Relaxed structures from a DFT study of W on Li's site in LiNbO3 (R3c)

They can include metastable forms and reference structures, such as a clean host or a free molecule. Learned potentials proposed many of the starting structures, and made any amorphous part.

A periodic cell (Li15Nb16O48W, charge +4, net moment 1 μB), relaxed in DD-RSH-CAM:
80
Lattice="-5.1376 -8.8986 0 -10.2753 0 0 -5.1376 -2.9662 -9.2559" pbc="T T T"
W -10.258 -11.796 -9.151
Nb -17.812 -10.322 -8.576
Nb -15.46 -6.069 -8.585
Nb -12.982 -10.285 -8.537
Nb -10.271 -5.92 -8.513
O -9.346 -10.664 -7.774
O -14.868 -4.289 -7.804
O -6.648 -2.767 -7.76
O -12.242 -8.864 -7.658
O -9.236 -7.204 -7.654
O -11.893 -6.183 -7.653
O -6.759 -6.144 -7.66
O -9.679 -4.39 -7.654
O -11.835 -2.766 -7.66
O -14.496 -10.577 -7.611
O -17.346 -8.854 -7.636
O -14.419 -7.189 -7.621
Li -10.274 -8.855 -7.006
Li -12.833 -4.454 -7.036
Li -7.727 -4.456 -7.014
Li -15.414 -8.868 -6.823
Nb -12.835 -7.383 -6.191
Nb -7.726 -7.416 -6.195
Nb -10.258 -2.964 -6.194
Nb -5.145 -2.959 -6.105
O -13.859 -8.68 -5.353
O -16.013 -10.353 -5.335
O -10.917 -10.341 -5.311
O -8.734 -8.7 -5.346
O -16.371 -7.653 -5.349
O -11.214 -7.637 -5.305
O -13.451 -5.868 -5.336
O -8.313 -5.879 -5.305
O -11.283 -4.274 -5.312
O -6.12 -4.279 -5.309
O -13.783 -3.16 -5.325
O -8.646 -3.206 -5.336
Li -15.379 -5.989 -4.756
Li -12.904 -10.374 -4.697
Li -17.956 -10.317 -4.677
Li -10.257 -5.946 -4.72
Nb -15.404 -8.889 -3.907
Nb -10.32 -8.856 -3.907
Nb -7.713 -4.515 -3.914
Nb -12.734 -4.409 -3.943
O -11.885 -9.101 -2.98
O -6.757 -9.124 -3.041
O -14.804 -7.354 -3.04
O -9.667 -7.349 -3.008
O -11.827 -5.722 -2.994
O -6.714 -5.744 -2.964
O -9.326 -4.68 -2.997
O -4.176 -4.631 -3.012
O -12.207 -2.928 -3.004
O -7.087 -2.932 -3.028
O -9.247 -1.282 -3.043
O -4.117 -1.258 -3.005
Li -12.867 -7.421 -2.416
Li -7.706 -7.44 -2.423
Li -10.256 -2.929 -2.409
Li -5.114 -2.906 -2.338
Nb -10.26 -5.928 -1.66
Nb -4.988 -5.769 -1.741
Nb -7.673 -1.629 -1.681
Nb -2.663 -1.433 -1.656
O -13.633 -8.92 -0.694
O -8.315 -8.831 -0.721
O -11.283 -7.231 -0.722
O -13.772 -6.176 -0.734
O -8.635 -6.169 -0.707
O -10.888 -4.387 -0.717
O -5.722 -4.445 -0.699
O -8.715 -2.788 -0.72
O -3.561 -2.738 -0.716
O -6.101 -1.731 -0.713
O -11.147 -1.522 -0.704
O -5.987 -7.418 -0.65
Li -7.63 -4.422 -0.012
Li -2.635 -4.409 -0.014
Li -5.144 -0.082 -0.045

A periodic cell (Li15Nb16O48W, charge +3), relaxed in DD-RSH-CAM:
80
Lattice="-5.1376 -8.8986 0 -10.2753 0 0 -5.1376 -2.9662 -9.2559" pbc="T T T"
Li -7.741 -7.441 -9.249
W -10.112 -11.689 -9.04
Nb -18.008 -10.441 -8.626
Nb -15.457 -6.032 -8.621
Nb -12.956 -10.305 -8.532
Nb -10.278 -5.909 -8.528
O -14.808 -4.235 -7.802
O -12.25 -8.853 -7.658
O -17.433 -8.826 -7.674
O -9.268 -7.188 -7.652
O -11.893 -6.169 -7.658
O -6.739 -6.116 -7.678
O -9.688 -4.374 -7.676
O -11.905 -2.791 -7.674
O -6.628 -2.74 -7.71
O -14.494 -10.585 -7.626
O -9.43 -10.557 -7.554
O -14.411 -7.145 -7.639
Li -12.841 -4.466 -6.996
Li -7.731 -4.479 -6.99
Li -15.476 -8.88 -6.919
Li -10.311 -8.807 -6.936
Nb -7.704 -7.513 -6.273
Nb -12.839 -7.386 -6.196
Nb -10.285 -2.962 -6.222
Nb -5.172 -2.927 -6.047
O -16.035 -10.359 -5.353
O -13.863 -8.688 -5.37
O -16.364 -7.676 -5.375
O -8.678 -3.219 -5.359
O -8.751 -8.699 -5.329
O -11.222 -7.642 -5.313
O -13.453 -5.868 -5.334
O -8.294 -5.9 -5.339
O -11.3 -4.277 -5.325
O -6.133 -4.301 -5.324
O -13.802 -3.155 -5.284
O -10.963 -10.346 -5.213
Li -15.394 -6.002 -4.782
Li -12.932 -10.392 -4.686
Li -10.243 -5.965 -4.732
Li -7.691 -10.326 -4.638
Nb -7.749 -4.58 -3.963
Nb -15.402 -8.893 -3.924
Nb -10.292 -8.866 -3.873
Nb -12.727 -4.414 -3.932
O -14.805 -7.357 -3.066
O -7.086 -2.955 -3.069
O -9.239 -1.296 -3.085
O -11.877 -9.09 -2.968
O -6.75 -9.125 -3.049
O -9.663 -7.332 -2.995
O -6.716 -5.775 -2.97
O -11.835 -5.723 -2.981
O -9.328 -4.677 -3.028
O -4.181 -4.627 -3.014
O -12.194 -2.929 -2.997
O -4.091 -1.233 -2.981
Li -12.883 -7.44 -2.41
Li -7.706 -7.448 -2.402
Li -10.225 -2.949 -2.419
Li -5.073 -2.889 -2.343
Nb -5.019 -5.769 -1.764
Nb -7.639 -1.665 -1.736
Nb -10.265 -5.96 -1.615
Nb -2.569 -1.428 -1.601
O -13.549 -8.923 -0.794
O -13.784 -6.191 -0.773
O -6.063 -1.754 -0.753
O -8.299 -8.82 -0.711
O -11.244 -7.18 -0.669
O -8.609 -6.163 -0.701
O -5.724 -4.446 -0.708
O -10.873 -4.35 -0.73
O -8.696 -2.783 -0.739
O -3.511 -2.732 -0.707
O -11.097 -1.47 -0.693
O -5.953 -7.417 -0.623
Li -5.163 -0.058 -0.05
Li -7.647 -4.425 -0.008

A periodic cell (Li15Nb16O48W, charge +2, net moment 1 μB), relaxed in DD-RSH-CAM:
80
Lattice="-5.1376 -8.8986 0 -10.2753 0 0 -5.1376 -2.9662 -9.2559" pbc="T T T"
W -20.342 -11.738 -9.041
Nb -18.038 -10.468 -8.636
Nb -12.916 -10.3 -8.555
Nb -15.451 -6.023 -8.608
Nb -10.277 -5.905 -8.53
O -14.775 -4.276 -7.75
O -17.437 -8.809 -7.65
O -11.896 -6.161 -7.658
O -6.736 -6.109 -7.671
O -9.682 -4.374 -7.678
O -11.895 -2.798 -7.673
O -6.621 -2.76 -7.745
O -14.463 -10.598 -7.642
O -12.25 -8.842 -7.648
O -14.411 -7.159 -7.64
O -9.277 -7.181 -7.647
O -9.45 -10.521 -7.525
Li -10.306 -8.814 -6.953
Li -12.841 -4.463 -6.977
Li -7.726 -4.459 -6.99
Li -15.467 -8.901 -6.933
Nb -7.687 -7.534 -6.287
Nb -12.837 -7.387 -6.198
Nb -10.301 -2.963 -6.229
Nb -5.151 -2.907 -6.071
O -16.036 -10.347 -5.366
O -13.858 -8.688 -5.366
O -16.356 -7.66 -5.36
O -8.68 -3.214 -5.367
O -8.744 -8.694 -5.316
O -11.22 -7.635 -5.315
O -13.455 -5.87 -5.335
O -8.301 -5.892 -5.345
O -11.308 -4.264 -5.327
O -6.135 -4.277 -5.338
O -13.803 -3.148 -5.259
O -10.966 -10.338 -5.219
Li -12.933 -10.403 -4.702
Li -15.394 -5.971 -4.744
Li -10.252 -5.952 -4.731
Li -7.688 -10.332 -4.631
Nb -7.757 -4.587 -3.994
Nb -15.399 -8.89 -3.923
Nb -10.285 -8.873 -3.875
Nb -12.774 -4.424 -3.902
O -14.802 -7.371 -3.05
O -7.08 -2.949 -3.076
O -9.242 -1.307 -3.097
O -11.88 -9.086 -2.975
O -6.75 -9.128 -3.05
O -9.655 -7.339 -2.995
O -6.714 -5.763 -2.99
O -11.828 -5.73 -2.983
O -9.325 -4.669 -3.032
O -4.176 -4.666 -3.005
O -12.199 -2.933 -2.992
O -4.1 -1.247 -2.99
Li -12.879 -7.429 -2.404
Li -7.701 -7.446 -2.399
Li -10.235 -2.954 -2.412
Li -5.067 -2.932 -2.35
Nb -7.629 -1.672 -1.754
Nb -5.081 -5.829 -1.686
Nb -10.27 -5.962 -1.614
Nb -2.563 -1.435 -1.596
O -13.56 -8.92 -0.833
O -13.783 -6.177 -0.759
O -6.065 -1.737 -0.753
O -8.299 -8.822 -0.727
O -11.241 -7.18 -0.677
O -8.607 -6.152 -0.706
O -10.871 -4.358 -0.72
O -5.735 -4.413 -0.716
O -8.692 -2.781 -0.743
O -3.52 -2.737 -0.703
O -11.113 -1.526 -0.716
O -5.982 -7.293 -0.616
Li -2.599 -4.488 -0.006
Li -7.658 -4.418 -0.009
Li -5.161 -0.036 -0.034

A periodic cell (Li15Nb16O48W, charge +1), relaxed in DD-RSH-CAM:
80
Lattice="-5.1376 -8.8986 0 -10.2753 0 0 -5.1376 -2.9662 -9.2559" pbc="T T T"
W -10.307 -11.659 -8.96
Nb -18.123 -10.487 -8.663
Nb -12.672 -10.394 -8.636
Nb -15.418 -5.999 -8.575
Nb -10.295 -5.932 -8.553
O -14.743 -4.322 -7.766
O -14.438 -10.698 -7.657
O -12.174 -8.898 -7.68
O -17.494 -8.841 -7.665
O -14.407 -7.208 -7.654
O -9.296 -7.193 -7.655
O -11.917 -6.195 -7.694
O -6.731 -6.145 -7.666
O -9.7 -4.422 -7.683
O -11.941 -2.773 -7.696
O -9.531 -10.528 -7.537
O -6.675 -2.924 -7.518
Li -15.443 -8.96 -7.045
Li -12.817 -4.456 -6.983
Li -7.762 -4.535 -6.957
Li -10.292 -8.813 -6.894
Nb -7.691 -7.526 -6.29
Nb -10.205 -2.871 -6.337
Nb -12.832 -7.428 -6.231
Nb -5.199 -2.981 -6.039
O -16.03 -10.332 -5.395
O -13.839 -8.722 -5.385
O -16.357 -7.67 -5.381
O -13.429 -5.909 -5.37
O -8.299 -5.905 -5.355
O -11.301 -4.253 -5.369
O -8.751 -8.707 -5.319
O -11.208 -7.668 -5.337
O -13.785 -3.171 -5.312
O -8.678 -3.237 -5.345
O -10.954 -10.396 -5.178
O -6.099 -4.352 -5.234
Li -17.958 -10.347 -4.695
Li -15.353 -6.008 -4.733
Li -10.244 -5.933 -4.749
Li -7.775 -1.522 -4.658
Nb -7.767 -4.551 -3.953
Nb -12.671 -4.412 -3.999
Nb -15.407 -8.892 -3.946
Nb -10.287 -8.863 -3.876
O -6.751 -9.134 -3.068
O -14.785 -7.353 -3.127
O -4.165 -4.653 -3.08
O -7.14 -2.947 -3.051
O -9.269 -1.31 -3.099
O -11.893 -9.094 -2.997
O -9.666 -7.365 -2.974
O -6.734 -5.765 -2.977
O -11.836 -5.732 -3.027
O -9.353 -4.703 -3.025
O -12.176 -2.924 -3.001
O -4.108 -1.262 -2.983
Li -12.874 -7.414 -2.409
Li -7.686 -7.448 -2.406
Li -10.212 -2.993 -2.416
Li -5.141 -2.91 -2.387
Nb -5.031 -5.755 -1.792
Nb -7.698 -1.582 -1.691
Nb -10.269 -5.952 -1.563
Nb -2.583 -1.468 -1.632
O -13.618 -8.889 -0.848
O -8.281 -8.833 -0.757
O -5.984 -7.297 -0.821
O -13.796 -6.141 -0.777
O -5.735 -4.382 -0.771
O -8.732 -2.793 -0.757
O -11.311 -7.186 -0.679
O -8.678 -6.152 -0.671
O -10.887 -4.335 -0.721
O -3.528 -2.752 -0.717
O -6.108 -1.705 -0.746
O -11.168 -1.459 -0.614
Li -10.261 -8.864 -0.023
Li -12.849 -4.497 -0.004
Li -7.672 -4.458 -0.048

A periodic cell (Li15Nb16O48W, net moment 1 μB), relaxed in DD-RSH-CAM:
80
Lattice="-5.1376 -8.8986 0 -10.2753 0 0 -5.1376 -2.9662 -9.2559" pbc="T T T"
W -10.28 -11.727 -8.939
Nb -18.119 -10.476 -8.652
Nb -12.674 -10.384 -8.646
Nb -15.414 -5.992 -8.572
Nb -10.291 -5.929 -8.549
O -12.186 -8.893 -7.664
O -14.411 -7.229 -7.663
O -11.918 -6.194 -7.691
O -6.73 -6.13 -7.663
O -14.712 -4.376 -7.71
O -9.701 -4.424 -7.673
O -11.931 -2.767 -7.677
O -14.465 -10.697 -7.645
O -17.459 -8.806 -7.639
O -9.295 -7.189 -7.645
O -9.506 -10.472 -7.506
O -6.687 -2.95 -7.542
Li -15.432 -8.953 -7.046
Li -12.803 -4.458 -6.964
Li -10.291 -8.807 -6.903
Li -7.764 -4.516 -6.948
Nb -7.673 -7.525 -6.286
Nb -10.226 -2.857 -6.331
Nb -12.841 -7.431 -6.234
Nb -5.179 -2.946 -6.095
O -16.046 -10.319 -5.375
O -13.845 -8.723 -5.376
O -16.35 -7.643 -5.352
O -13.44 -5.915 -5.37
O -8.298 -5.881 -5.363
O -11.317 -4.252 -5.369
O -8.737 -8.69 -5.307
O -11.213 -7.66 -5.341
O -13.788 -3.164 -5.292
O -8.69 -3.219 -5.34
O -10.957 -10.371 -5.2
O -6.101 -4.303 -5.24
Li -17.972 -10.35 -4.678
Li -15.357 -5.962 -4.704
Li -10.251 -5.918 -4.748
Li -7.769 -1.524 -4.662
Nb -7.756 -4.541 -3.974
Nb -12.705 -4.41 -3.988
Nb -15.41 -8.889 -3.933
Nb -10.292 -8.871 -3.885
O -6.756 -9.125 -3.056
O -14.772 -7.364 -3.1
O -4.163 -4.676 -3.074
O -7.134 -2.931 -3.05
O -9.272 -1.308 -3.091
O -11.897 -9.086 -2.99
O -9.661 -7.368 -2.99
O -11.83 -5.732 -3.031
O -6.723 -5.748 -2.999
O -9.341 -4.692 -3.027
O -12.186 -2.925 -2.999
O -4.118 -1.27 -3.001
Li -12.857 -7.395 -2.394
Li -7.68 -7.428 -2.389
Li -10.225 -2.99 -2.395
Li -5.137 -2.943 -2.41
Nb -5.051 -5.8 -1.742
Nb -7.692 -1.583 -1.689
Nb -10.268 -5.953 -1.577
Nb -2.588 -1.47 -1.625
O -13.62 -8.915 -0.82
O -8.304 -8.841 -0.753
O -6.02 -7.244 -0.826
O -13.77 -6.131 -0.768
O -5.737 -4.384 -0.765
O -8.729 -2.801 -0.755
O -11.294 -7.196 -0.695
O -8.669 -6.15 -0.687
O -10.89 -4.356 -0.716
O -3.546 -2.759 -0.716
O -6.107 -1.7 -0.738
O -11.186 -1.541 -0.668
Li -10.266 -8.85 -0.011
Li -12.834 -4.494 -0.009
Li -7.68 -4.462 -0.041

A periodic cell (Li15Nb16O48W, charge -1), relaxed in DD-RSH-CAM:
80
Lattice="-5.1376 -8.8986 0 -10.2753 0 0 -5.1376 -2.9662 -9.2559" pbc="T T T"
W -5.123 -2.962 -8.869
Nb -18.161 -10.523 -8.642
Nb -12.601 -10.468 -8.646
Nb -10.266 -5.928 -8.556
Nb -15.431 -5.696 -8.634
O -12.183 -8.953 -7.675
O -14.321 -7.166 -7.655
O -9.254 -7.185 -7.667
O -11.864 -6.187 -7.674
O -6.695 -6.08 -7.677
O -9.688 -4.427 -7.668
O -11.919 -2.758 -7.664
O -14.439 -10.708 -7.643
O -17.439 -8.82 -7.646
O -9.522 -10.446 -7.511
O -14.547 -4.317 -7.506
O -6.717 -3.032 -7.512
Li -15.393 -8.891 -7.2
Li -10.313 -8.777 -6.92
Li -12.703 -4.469 -6.921
Li -7.782 -4.545 -6.923
Nb -7.632 -7.525 -6.322
Nb -12.962 -7.41 -6.312
Nb -10.206 -2.842 -6.325
Nb -5.126 -2.967 -6.09
O -16.048 -10.328 -5.365
O -13.853 -8.738 -5.374
O -11.214 -7.676 -5.372
O -16.328 -7.627 -5.358
O -8.281 -5.869 -5.371
O -11.311 -4.252 -5.367
O -8.711 -8.663 -5.331
O -13.42 -5.914 -5.33
O -8.684 -3.218 -5.324
O -10.948 -10.371 -5.21
O -6.076 -4.294 -5.196
O -13.772 -3.118 -5.199
Li -10.264 -5.935 -4.763
Li -7.709 -10.309 -4.681
Li -15.341 -5.946 -4.674
Li -7.745 -1.524 -4.686
Nb -10.348 -8.803 -3.974
Nb -7.745 -4.568 -3.976
Nb -12.693 -4.418 -3.972
Nb -15.402 -8.892 -3.936
O -6.769 -9.107 -3.093
O -14.759 -7.379 -3.088
O -9.273 -1.314 -3.088
O -11.911 -9.091 -2.994
O -9.676 -7.366 -3.021
O -6.716 -5.775 -2.983
O -11.813 -5.729 -3.012
O -9.318 -4.699 -3.013
O -4.152 -4.706 -3.043
O -12.17 -2.936 -2.979
O -7.116 -2.942 -3.043
O -4.116 -1.248 -3.042
Li -5.125 -2.961 -2.487
Li -12.83 -7.387 -2.37
Li -7.733 -7.429 -2.392
Li -10.228 -2.997 -2.372
Nb -5.054 -5.833 -1.713
Nb -7.663 -1.591 -1.714
Nb -2.67 -1.458 -1.703
Nb -10.267 -5.933 -1.527
O -13.607 -8.949 -0.786
O -8.327 -8.842 -0.757
O -5.96 -7.329 -0.789
O -13.762 -6.157 -0.75
O -8.729 -2.793 -0.767
O -3.564 -2.768 -0.751
O -11.217 -1.501 -0.776
O -11.306 -7.218 -0.691
O -8.638 -6.198 -0.69
O -10.86 -4.388 -0.7
O -5.746 -4.426 -0.742
O -6.095 -1.705 -0.741
Li -10.262 -8.82 -0.012
Li -12.769 -4.49 -0.014
Li -7.768 -4.479 -0.002

A periodic cell (Li15Nb16O48W, charge +3, net moment 2 μB), relaxed in DD-RSH-CAM:
80
Lattice="-5.1376 -8.8986 0 -10.2753 0 0 -5.1376 -2.9662 -9.2559" pbc="T T T"
W -15.34 -2.945 -9.131
Nb -17.848 -10.319 -8.557
Nb -12.937 -10.285 -8.568
Nb -15.463 -6.063 -8.595
Nb -10.268 -5.917 -8.519
O -14.835 -4.325 -7.771
O -6.627 -2.774 -7.777
O -9.33 -10.599 -7.72
O -12.24 -8.853 -7.658
O -9.24 -7.201 -7.655
O -11.894 -6.176 -7.659
O -6.759 -6.138 -7.663
O -9.676 -4.391 -7.654
O -11.833 -2.757 -7.659
O -14.458 -10.596 -7.631
O -17.336 -8.837 -7.643
O -14.415 -7.195 -7.64
Li -10.272 -8.856 -7.006
Li -12.825 -4.459 -7.002
Li -7.719 -4.441 -7.009
Li -15.399 -8.884 -6.847
Nb -12.833 -7.387 -6.199
Nb -7.717 -7.415 -6.201
Nb -10.268 -2.968 -6.196
Nb -5.138 -2.943 -6.117
O -13.859 -8.682 -5.356
O -16.014 -10.343 -5.348
O -10.922 -10.331 -5.314
O -8.726 -8.693 -5.346
O -16.368 -7.641 -5.345
O -11.216 -7.634 -5.316
O -13.452 -5.869 -5.347
O -8.314 -5.872 -5.318
O -11.291 -4.26 -5.32
O -6.123 -4.261 -5.326
O -13.789 -3.157 -5.311
O -8.645 -3.197 -5.34
Li -12.904 -10.371 -4.705
Li -17.955 -10.33 -4.654
Li -15.378 -5.967 -4.71
Li -10.274 -5.937 -4.714
Nb -15.407 -8.89 -3.907
Nb -10.307 -8.867 -3.901
Nb -7.724 -4.505 -3.922
Nb -12.792 -4.428 -3.911
O -11.887 -9.093 -2.986
O -6.761 -9.133 -3.046
O -14.802 -7.367 -3.04
O -9.656 -7.35 -3.013
O -11.822 -5.734 -2.999
O -6.716 -5.733 -2.99
O -9.327 -4.668 -3.005
O -4.178 -4.68 -3.009
O -12.223 -2.937 -3.008
O -7.081 -2.924 -3.033
O -9.249 -1.283 -3.045
O -4.127 -1.266 -3.025
Li -12.88 -7.415 -2.4
Li -7.691 -7.442 -2.399
Li -10.273 -2.93 -2.4
Li -5.098 -2.955 -2.342
Nb -10.268 -5.943 -1.653
Nb -5.064 -5.849 -1.66
Nb -7.662 -1.618 -1.688
Nb -2.639 -1.441 -1.635
O -13.577 -8.894 -0.712
O -8.328 -8.834 -0.732
O -6.027 -7.327 -0.682
O -11.273 -7.222 -0.708
O -13.773 -6.171 -0.73
O -8.631 -6.157 -0.714
O -10.89 -4.401 -0.718
O -5.734 -4.429 -0.706
O -8.717 -2.777 -0.73
O -3.583 -2.747 -0.723
O -6.1 -1.719 -0.71
O -11.198 -1.609 -0.727
Li -7.652 -4.413 -0.006
Li -2.631 -4.42 -0.03
Li -5.137 -0.055 -0.026

A periodic cell (Li15Nb16O48W, charge +1, net moment 2 μB), relaxed in DD-RSH-CAM:
80
Lattice="-5.1376 -8.8986 0 -10.2753 0 0 -5.1376 -2.9662 -9.2559" pbc="T T T"
W -10.128 -11.749 -9.005
Nb -18.057 -10.479 -8.651
Nb -12.9 -10.31 -8.564
Nb -15.411 -5.997 -8.574
Nb -10.28 -5.91 -8.535
O -14.469 -10.597 -7.663
O -12.233 -8.859 -7.65
O -11.903 -6.17 -7.667
O -6.724 -6.115 -7.669
O -14.71 -4.368 -7.704
O -9.687 -4.377 -7.681
O -11.889 -2.784 -7.67
O -6.672 -2.79 -7.706
O -17.441 -8.8 -7.637
O -14.407 -7.212 -7.647
O -9.284 -7.174 -7.642
O -9.461 -10.495 -7.522
Li -15.471 -8.914 -6.962
Li -12.818 -4.465 -6.96
Li -7.73 -4.469 -6.974
Li -10.293 -8.81 -6.927
Nb -7.672 -7.522 -6.287
Nb -12.839 -7.396 -6.204
Nb -10.302 -2.955 -6.238
Nb -5.138 -2.917 -6.112
O -16.035 -10.337 -5.37
O -13.849 -8.699 -5.357
O -8.293 -5.878 -5.361
O -8.682 -3.199 -5.372
O -8.735 -8.686 -5.311
O -16.347 -7.651 -5.344
O -11.217 -7.64 -5.33
O -13.45 -5.884 -5.338
O -11.307 -4.257 -5.34
O -6.129 -4.268 -5.326
O -13.79 -3.154 -5.274
O -10.943 -10.352 -5.231
Li -15.395 -5.947 -4.691
Li -10.248 -5.939 -4.72
Li -7.767 -1.511 -4.682
Li -7.689 -10.334 -4.644
Nb -7.746 -4.559 -3.986
Nb -15.4 -8.886 -3.919
Nb -10.274 -8.873 -3.885
Nb -12.79 -4.422 -3.903
O -7.099 -2.942 -3.078
O -9.257 -1.309 -3.088
O -11.879 -9.097 -3.006
O -6.751 -9.129 -3.048
O -14.791 -7.371 -3.048
O -9.655 -7.349 -2.998
O -11.83 -5.731 -3.003
O -6.705 -5.749 -3.006
O -9.332 -4.675 -3.039
O -4.179 -4.669 -3.033
O -12.198 -2.933 -2.989
O -4.102 -1.261 -2.997
Li -12.864 -7.433 -2.392
Li -7.688 -7.433 -2.384
Li -10.23 -2.973 -2.395
Li -5.112 -2.949 -2.376
Nb -5.09 -5.855 -1.658
Nb -7.654 -1.622 -1.716
Nb -10.279 -5.945 -1.608
Nb -2.571 -1.447 -1.598
O -13.505 -8.912 -0.851
O -13.766 -6.139 -0.759
O -8.308 -8.825 -0.736
O -11.251 -7.18 -0.687
O -6.057 -7.238 -0.69
O -8.625 -6.143 -0.701
O -10.87 -4.36 -0.723
O -5.733 -4.396 -0.728
O -8.706 -2.798 -0.75
O -3.528 -2.746 -0.7
O -6.071 -1.727 -0.749
O -11.146 -1.535 -0.693
Li -12.839 -4.479 -0.006
Li -7.664 -4.422 -0.026
Li -5.165 -0.014 -0.023

A periodic cell (Li15Nb16O48W, charge +2, net moment 3 μB), relaxed in DD-RSH-CAM:
80
Lattice="-5.1376 -8.8986 0 -10.2753 0 0 -5.1376 -2.9662 -9.2559" pbc="T T T"
W -5.131 -2.956 -9.103
Nb -17.879 -10.336 -8.57
Nb -12.911 -10.305 -8.571
Nb -15.425 -6.022 -8.569
Nb -10.27 -5.921 -8.531
O -14.465 -10.6 -7.656
O -9.357 -10.589 -7.717
O -17.353 -8.85 -7.652
O -12.229 -8.868 -7.658
O -9.243 -7.199 -7.658
O -11.894 -6.183 -7.665
O -6.745 -6.148 -7.664
O -14.764 -4.382 -7.716
O -9.68 -4.394 -7.658
O -11.839 -2.754 -7.659
O -6.685 -2.802 -7.714
O -14.406 -7.223 -7.65
Li -10.262 -8.861 -6.986
Li -12.817 -4.46 -6.986
Li -7.727 -4.453 -6.985
Li -15.404 -8.894 -6.877
Nb -12.836 -7.397 -6.208
Nb -7.71 -7.406 -6.208
Nb -10.266 -2.961 -6.209
Nb -5.133 -2.956 -6.138
O -16.014 -10.337 -5.353
O -13.854 -8.691 -5.352
O -8.721 -8.694 -5.352
O -13.449 -5.881 -5.35
O -10.907 -10.343 -5.323
O -16.362 -7.64 -5.344
O -11.213 -7.638 -5.329
O -8.312 -5.875 -5.337
O -11.291 -4.253 -5.336
O -6.123 -4.264 -5.318
O -13.783 -3.161 -5.316
O -8.649 -3.193 -5.344
Li -12.879 -10.376 -4.674
Li -17.957 -10.333 -4.667
Li -15.382 -5.953 -4.673
Li -10.266 -5.923 -4.699
Nb -15.406 -8.887 -3.909
Nb -10.291 -8.866 -3.909
Nb -7.709 -4.469 -3.909
Nb -12.805 -4.43 -3.91
O -11.884 -9.109 -3.014
O -6.759 -9.131 -3.047
O -14.797 -7.367 -3.039
O -9.654 -7.36 -3.015
O -11.826 -5.737 -3.012
O -6.711 -5.729 -3.007
O -9.334 -4.675 -3.017
O -4.183 -4.677 -3.037
O -12.22 -2.938 -3.01
O -7.091 -2.923 -3.035
O -9.256 -1.282 -3.04
O -4.126 -1.278 -3.034
Li -12.865 -7.419 -2.381
Li -7.677 -7.428 -2.384
Li -5.13 -2.956 -2.351
Li -10.263 -2.938 -2.379
Nb -10.269 -5.922 -1.637
Nb -5.077 -5.865 -1.642
Nb -7.685 -1.547 -1.641
Nb -2.638 -1.45 -1.639
O -13.502 -8.878 -0.729
O -8.331 -8.836 -0.743
O -11.279 -7.217 -0.712
O -6.094 -7.246 -0.73
O -13.768 -6.147 -0.733
O -8.649 -6.147 -0.705
O -10.886 -4.401 -0.714
O -5.734 -4.407 -0.72
O -8.721 -2.784 -0.74
O -3.582 -2.752 -0.722
O -6.094 -1.713 -0.713
O -11.22 -1.643 -0.724
Li -7.663 -4.417 -0.02
Li -2.598 -4.42 -0.022
Li -5.13 -0.029 -0.018

A periodic cell (Li15Nb16O48W, charge +3, net moment 2 μB), relaxed in HSE06:
80
Lattice="-5.1376 -8.8986 0 -10.2753 0 0 -5.1376 -2.9662 -9.2559" pbc="T T T"
Li -12.79 -7.378 -9.25
W -15.338 -2.953 -9.124
Nb -17.85 -10.321 -8.556
Nb -12.942 -10.28 -8.566
Nb -15.467 -6.066 -8.597
Nb -10.266 -5.918 -8.522
O -14.811 -4.339 -7.755
O -6.642 -2.788 -7.771
O -9.34 -10.581 -7.713
O -12.22 -8.848 -7.659
O -9.246 -7.224 -7.66
O -11.908 -6.161 -7.662
O -6.774 -6.123 -7.665
O -9.655 -4.387 -7.657
O -11.839 -2.78 -7.662
O -14.477 -10.579 -7.631
O -17.313 -8.833 -7.644
O -14.422 -7.218 -7.641
Li -10.273 -8.855 -6.994
Li -12.82 -4.461 -6.987
Li -7.72 -4.44 -6.999
Li -15.4 -8.883 -6.832
Nb -12.831 -7.387 -6.199
Nb -7.718 -7.413 -6.202
Nb -10.269 -2.969 -6.196
Nb -5.137 -2.942 -6.121
O -13.853 -8.701 -5.357
O -8.719 -8.713 -5.35
O -13.474 -5.865 -5.35
O -16.035 -10.339 -5.349
O -10.941 -10.325 -5.32
O -16.357 -7.624 -5.345
O -11.201 -7.617 -5.318
O -8.336 -5.867 -5.323
O -11.283 -4.28 -5.323
O -6.118 -4.281 -5.332
O -8.632 -3.18 -5.343
O -13.773 -3.143 -5.316
Li -12.902 -10.37 -4.694
Li -15.379 -5.966 -4.696
Li -10.274 -5.936 -4.703
Li -17.956 -10.33 -4.643
Nb -15.406 -8.889 -3.904
Nb -10.307 -8.87 -3.907
Nb -7.723 -4.503 -3.928
Nb -12.792 -4.426 -3.916
O -11.9 -9.079 -2.992
O -6.775 -9.118 -3.046
O -14.782 -7.361 -3.041
O -9.635 -7.35 -3.019
O -11.83 -5.751 -3.005
O -6.724 -5.753 -2.995
O -9.339 -4.65 -3.011
O -4.191 -4.661 -3.018
O -12.203 -2.932 -3.011
O -7.056 -2.923 -3.042
O -9.253 -1.303 -3.045
O -4.135 -1.288 -3.03
Li -12.876 -7.414 -2.394
Li -7.691 -7.441 -2.389
Li -10.274 -2.929 -2.389
Li -5.097 -2.955 -2.333
Nb -10.265 -5.943 -1.664
Nb -5.064 -5.843 -1.664
Nb -7.654 -1.623 -1.691
Nb -2.644 -1.442 -1.635
O -13.58 -8.887 -0.727
O -8.348 -8.827 -0.732
O -6.026 -7.332 -0.685
O -11.266 -7.24 -0.715
O -13.761 -6.157 -0.73
O -8.619 -6.139 -0.72
O -10.912 -4.402 -0.725
O -5.757 -4.422 -0.71
O -8.711 -2.798 -0.729
O -3.578 -2.77 -0.726
O -6.083 -1.702 -0.71
O -11.188 -1.601 -0.732
Li -2.632 -4.42 -0.021
Li -5.136 -0.053 -0.015
